Pd3Pt5 (I4/mmm)

This crystal was built from Pt (Fm-3m) by replacing 37.5% of the Pt by Pd in an ordered pattern.

PBEsol: plane-wave DFT (VASP), gave the structure
PET-OMat-S: machine-learned potential, relaxed for itself

Computing times, on virtual CPUs of a shared server
Method | k-points | One run
PBEsol (VASP) | 8×8×8 | 3.2 min on 1 CPU
PET-OMat-S | n/a | under 1 s on 1 CPU
One run is the wall time to compute the 8-atom cell from scratch, at fixed geometry with those k-points, plus any analysis of its bands, orbitals and charges, which differs between methods.

The density of states is a broadened average over interpolated bands, and can be 20% or more from the value at the Fermi level itself.

The crystal is tetragonal (I4/mmm). Its primitive cell in fractional coordinates:
a, b, c = 5.511, 5.509, 5.511 Å; α, β, γ = 60.02°, 59.97°, 60.02°
Pd 0 0 0
Pd 0 0.5 0
Pd 0.5 0.5 0.5
Pt 0 0 0.5
Pt 0 0.5 0.5
Pt 0.5 0 0
Pt 0.5 0 0.5
Pt 0.5 0.5 0

At 0 K, PET-OMat-S finds no imaginary vibration in a supercell of 64 atoms. Its PBEsol energy of mixing from Pt and Pd in the Fm-3m structure is −31 meV/atom.

Property | PBEsol | PET-OMat-S
Formation energy (eV/atom) | −0.027 | −0.044
Volume per atom (Å³) | 14.79 | 15.43
Bulk modulus (GPa) | n/a | 214
Density of states within 0.4 eV of E_F (states/eV per atom) | 1.52 | n/a

It has no band gap in PBEsol, and the states at the Fermi level are mainly Pt d and Pd d. The force field EAM disagrees on the bulk modulus, giving 278 GPa.